Relaxed structures: Na2AcYS4

One point defect at a time was put into Na2AcYS4: S vacancy (next to 1 Ac, 3 Na and 2 Y); Ac vacancy. The perfect cell has 32 atoms. Its lattice was held, and the atoms relaxed.

Na2AcYS4 (P2/m), relaxed in r2SCAN:
{"group": "P2/m", "cell": {"a": 7.077, "b": 4.165, "c": 7.247, "beta": 109.95}, "sites": [["Ac", "1g", 0.5, 0, 0.5], ["Na", "1a", 0, 0, 0], ["Na", "1f", 0, 0.5, 0.5], ["S", "2m", 0.2691, 0, 0.7721], ["S", "2n", 0.2612, 0.5, 0.2337], ["Y", "1e", 0.5, 0.5, 0]]}

A neutral S vacancy (next to 1 Ac, 3 Na and 2 Y) in Na2AcYS4 (P2/m), 32-atom cell, relaxed in r2SCAN:
31
Lattice="0 -8.3296 0 4.6148 -4.1648 6.8045 -9.5395 0 6.8271" pbc="T T T"
Ac 2.254 -8.33 3.428
Na -1.24 -6.212 3.432
Ac 2.296 -4.165 3.398
Na -1.24 -2.117 3.432
S 3.347 -10.41 5.203
S -3.738 -6.245 5.221
S 3.347 -6.249 5.203
S -3.738 -2.085 5.221
S -7.073 -8.33 5.269
S -7.074 -4.165 5.271
S 0.006 -4.165 5.267
Y 1.115 -10.452 6.835
Na -2.419 -8.33 6.773
Y -6.001 -6.252 6.829
Y 1.115 -6.207 6.835
Na -2.463 -4.165 6.811
Y -6.001 -2.078 6.829
Na -9.524 0 6.816
S 2.134 -8.33 8.333
S -1.174 -10.41 8.382
S -4.956 -8.33 8.393
S -8.274 -6.25 8.416
S -1.174 -6.249 8.382
S -4.93 -4.165 8.374
S 2.164 -4.165 8.373
S -8.274 -2.08 8.416
Na -3.712 -10.401 10.228
Ac -0.166 -8.33 10.21
Na -3.712 -6.258 10.228
Ac -0.161 -4.165 10.221
Na -4.923 -8.33 13.62

A neutral Ac vacancy in Na2AcYS4 (P2/m), 32-atom cell, spin-polarized, relaxed in r2SCAN:
{"group": "C2/m", "cell": {"a": 16.444, "b": 8.33, "c": 11.731, "beta": 91.44}, "sites": [["Ac", "2b", 0, 0.5, 0], ["Ac", "4i", 0.2472, 0.5, 0.4968], ["Na", "2c", 0, 0, 0.5], ["Na", "2d", 0, 0.5, 0.5], ["Na", "4i", 0.2424, 0, 0.0021], ["Na", "8j", 0.1212, 0.2382, 0.2364], ["S", "4i", 0.0118, 0.5, 0.7484], ["S", "4i", 0.0155, 0, 0.7595], ["S", "4i", 0.2416, 0.5, 0.7499], ["S", "4i", 0.243, 0, 0.7536], ["S", "8j", 0.1232, 0.2454, 0.5153], ["S", "8j", 0.1279, 0.2513, 0.9845], ["Y", "8j", 0.1266, 0.2496, 0.7531]]}
